Relaxed structures: CdZnTe2

In CdZnTe2, every Cd atom was replaced by Ge or Pb. Each began in the structure of CdZnTe2, and the atoms and the lattice relaxed within its symmetry.

GeZnTe2 (R-3m), unstable to distortion according to a learned potential, relaxed in PBE (VASP):
{"group": "R-3m", "cell": {"a": 4.173, "c": 20.248}, "sites": [["Ge", "3a", 0, 0, 0], ["Te", "6c", 0, 0, 0.2468], ["Zn", "3b", 0, 0, 0.5]]}

PbZnTe2 (R-3m), held on the lattice of CdZnTe2, relaxed in PBE (VASP):
{"group": "R-3m", "cell": {"a": 4.192, "c": 20.814}, "sites": [["Pb", "3a", 0, 0, 0], ["Te", "6c", 0, 0, 0.2374], ["Zn", "3b", 0, 0, 0.5]]}
